Relaxed structures: ZrAuZn2

In ZrAuZn2, one Zn atom in 16 (next to 4 Au and 4 Zn) was replaced by Al, Ni or Cd. All runs used one cell of 32 atoms, in which the atoms and the lattice relaxed.

Al substituting for Zn (next to 4 Au and 4 Zn) in ZrAuZn2 (F-43m), 1 in 16, relaxed in r2SCAN:
{"group": "F-43m", "cell": {"a": 12.954}, "sites": [["Al", "4d", 0.25, 0.25, 0.75], ["Au", "16e", 0.1247, 0.1247, 0.1247], ["Au", "16e", 0.1264, 0.1264, 0.6264], ["Zn", "4c", 0.25, 0.25, 0.25], ["Zn", "16e", 0.1238, 0.1238, 0.8762], ["Zn", "16e", 0.1247, 0.1247, 0.3753], ["Zn", "24f", 0, 0, 0.2507], ["Zr", "4a", 0, 0, 0], ["Zr", "4b", 0, 0, 0.5], ["Zr", "24g", 0.001, 0.25, 0.25]]}

Al substituting for Zn (next to 4 Au and 4 Zn) in ZrAuZn2 (F-43m), 1 in 16, relaxed in PBEsol:
{"group": "F-43m", "cell": {"a": 12.867}, "sites": [["Al", "4d", 0.25, 0.25, 0.75], ["Au", "16e", 0.1247, 0.1247, 0.1247], ["Au", "16e", 0.1262, 0.1262, 0.6262], ["Zn", "4c", 0.25, 0.25, 0.25], ["Zn", "16e", 0.1237, 0.1237, 0.8763], ["Zn", "16e", 0.1247, 0.1247, 0.3753], ["Zn", "24f", 0, 0, 0.2507], ["Zr", "4a", 0, 0, 0], ["Zr", "4b", 0, 0, 0.5], ["Zr", "24g", 0.001, 0.25, 0.25]]}

Ni substituting for Zn (next to 4 Au and 4 Zn) in ZrAuZn2 (F-43m), 1 in 16, relaxed in r2SCAN:
{"group": "F-43m", "cell": {"a": 12.898}, "sites": [["Au", "16e", 0.1234, 0.1234, 0.1234], ["Au", "16e", 0.1251, 0.1251, 0.6251], ["Ni", "4d", 0.25, 0.25, 0.75], ["Zn", "4c", 0.25, 0.25, 0.25], ["Zn", "16e", 0.124, 0.124, 0.376], ["Zn", "16e", 0.132, 0.132, 0.868], ["Zn", "24f", 0, 0, 0.2495], ["Zr", "4a", 0, 0, 0], ["Zr", "4b", 0, 0, 0.5], ["Zr", "24g", 0.0026, 0.25, 0.25]]}

Ni substituting for Zn (next to 4 Au and 4 Zn) in ZrAuZn2 (F-43m), 1 in 16, relaxed in PBEsol:
{"group": "F-43m", "cell": {"a": 12.809}, "sites": [["Au", "16e", 0.1237, 0.1237, 0.1237], ["Au", "16e", 0.1251, 0.1251, 0.6251], ["Ni", "4d", 0.25, 0.25, 0.75], ["Zn", "4c", 0.25, 0.25, 0.25], ["Zn", "16e", 0.1242, 0.1242, 0.3758], ["Zn", "16e", 0.1314, 0.1314, 0.8686], ["Zn", "24f", 0, 0, 0.2494], ["Zr", "4a", 0, 0, 0], ["Zr", "4b", 0, 0, 0.5], ["Zr", "24g", 0.002, 0.25, 0.25]]}

Cd substituting for Zn (next to 4 Au and 4 Zn) in ZrAuZn2 (F-43m), 1 in 16, relaxed in r2SCAN:
{"group": "F-43m", "cell": {"a": 12.984}, "sites": [["Au", "16e", 0.1222, 0.1222, 0.6222], ["Au", "16e", 0.1251, 0.1251, 0.1251], ["Cd", "4d", 0.25, 0.25, 0.75], ["Zn", "4c", 0.25, 0.25, 0.25], ["Zn", "16e", 0.1231, 0.1231, 0.8769], ["Zn", "16e", 0.1251, 0.1251, 0.3749], ["Zn", "24f", 0, 0, 0.2496], ["Zr", "4a", 0, 0, 0], ["Zr", "4b", 0, 0, 0.5], ["Zr", "24g", 0.0005, 0.25, 0.25]]}

Cd substituting for Zn (next to 4 Au and 4 Zn) in ZrAuZn2 (F-43m), 1 in 16, relaxed in PBEsol:
{"group": "F-43m", "cell": {"a": 12.892}, "sites": [["Au", "16e", 0.1222, 0.1222, 0.6222], ["Au", "16e", 0.1251, 0.1251, 0.1251], ["Cd", "4d", 0.25, 0.25, 0.75], ["Zn", "4c", 0.25, 0.25, 0.25], ["Zn", "16e", 0.1232, 0.1232, 0.8768], ["Zn", "16e", 0.1251, 0.1251, 0.3749], ["Zn", "24f", 0, 0, 0.2496], ["Zr", "4a", 0, 0, 0], ["Zr", "4b", 0, 0, 0.5], ["Zr", "24g", 0.0004, 0.25, 0.25]]}
